Relaxed structures: Mo2C

In Mo2C, every C atom was replaced by B, Si or Ge. Each began in the structure of Mo2C, and the atoms and the lattice relaxed within its symmetry.

Mo2C (P-31m), relaxed in r2SCAN (VASP):
{"group": "P-31m", "cell": {"a": 5.223, "c": 4.755}, "sites": [["C", "1a", 0, 0, 0], ["C", "2d", "1/3", "2/3", 0.5], ["Mo", "6k", 0, 0.3331, 0.2483]]}

Mo2C (P-31m), relaxed in GAM (VASP):
{"group": "P-31m", "cell": {"a": 5.166, "c": 4.757}, "sites": [["C", "1a", 0, 0, 0], ["C", "2d", "1/3", "2/3", 0.5], ["Mo", "6k", 0, 0.3318, 0.2502]]}

Mo2B (P-31m), relaxed in PBEsol (GPAW):
{"group": "P-31m", "cell": {"a": 5.295, "c": 4.757}, "sites": [["B", "1a", 0, 0, 0], ["B", "2d", "1/3", "2/3", 0.5], ["Mo", "6k", 0, 0.3434, 0.2386]]}

Mo2B (P-31m), relaxed in GAM (VASP):
{"group": "P-31m", "cell": {"a": 5.257, "c": 4.795}, "sites": [["B", "1a", 0, 0, 0], ["B", "2d", "1/3", "2/3", 0.5], ["Mo", "6k", 0, 0.3378, 0.2451]]}

Mo2B (P-31m), held on the lattice of Mo2C, relaxed in r2SCAN (VASP):
{"group": "P-31m", "cell": {"a": 5.222, "c": 4.757}, "sites": [["B", "1a", 0, 0, 0], ["B", "2d", "1/3", "2/3", 0.5], ["Mo", "6k", 0, 0.3436, 0.2381]]}

Mo2B (P-31m), held on the lattice of Mo2C, relaxed in PBEsol (GPAW):
{"group": "P-31m", "cell": {"a": 5.18, "c": 4.728}, "sites": [["B", "1a", 0, 0, 0], ["B", "2d", "1/3", "2/3", 0.5], ["Mo", "6k", 0, 0.3425, 0.2388]]}

Mo2B (P-31m), held on the lattice of Mo2C, relaxed in GAM (VASP):
{"group": "P-31m", "cell": {"a": 5.167, "c": 4.754}, "sites": [["B", "1a", 0, 0, 0], ["B", "2d", "1/3", "2/3", 0.5], ["Mo", "6k", 0, 0.3381, 0.2441]]}
